Relaxed structures: VFe2Pt9

In VFe2Pt9, a fraction x of the V atoms was replaced by Cr. Every composition used one cell of 24 atoms with 2 of these sites, and the atoms and the lattice relaxed.

VFe2Pt9 (P4/mmm), spin-polarized, relaxed in PBEsol:
{"group": "P4/mmm", "cell": {"a": 3.863, "c": 11.579}, "sites": [["Fe", "2g", 0, 0, 0.3354], ["Pt", "1c", 0.5, 0.5, 0], ["Pt", "2e", 0, 0.5, 0.5], ["Pt", "2h", 0.5, 0.5, 0.3331], ["Pt", "4i", 0, 0.5, 0.165], ["V", "1a", 0, 0, 0]]}

VCrFe4Pt18 (I4/mmm), spin-polarized, not the ground state, relaxed in r2SCAN:
{"group": "I4/mmm", "cell": {"a": 5.499, "c": 23.381}, "sites": [["Cr", "2a", 0, 0, 0], ["Fe", "4e", 0, 0, 0.1671], ["Fe", "4e", 0, 0, 0.3333], ["Pt", "4c", 0, 0.5, 0], ["Pt", "8f", 0.25, 0.25, 0.25], ["Pt", "8g", 0, 0.5, 0.1671], ["Pt", "16m", 0.2492, 0.2492, 0.4164], ["V", "2b", 0, 0, 0.5]]}

CrFe2Pt9 (P4/mmm), spin-polarized, relaxed in PBEsol:
{"group": "P4/mmm", "cell": {"a": 3.86, "c": 11.594}, "sites": [["Cr", "1a", 0, 0, 0], ["Fe", "2g", 0, 0, 0.3335], ["Pt", "1c", 0.5, 0.5, 0], ["Pt", "2e", 0, 0.5, 0.5], ["Pt", "2h", 0.5, 0.5, 0.334], ["Pt", "4i", 0, 0.5, 0.1669]]}
